Relaxed structures: Nd2O2S

In Nd2O2S, every Nd atom was replaced by La, Pr or Gd. Each began in the structure of Nd2O2S, and the atoms and the lattice relaxed within its symmetry.

Gd2O2S (P-3m1), held on the lattice of Nd2O2S, spin-polarized, relaxed in PBEsol (VASP):
{"group": "P-3m1", "cell": {"a": 3.887, "c": 6.693}, "sites": [["Gd", "2d", "1/3", "2/3", 0.283], ["O", "2d", "1/3", "2/3", 0.6284], ["S", "1a", 0, 0, 0]]}
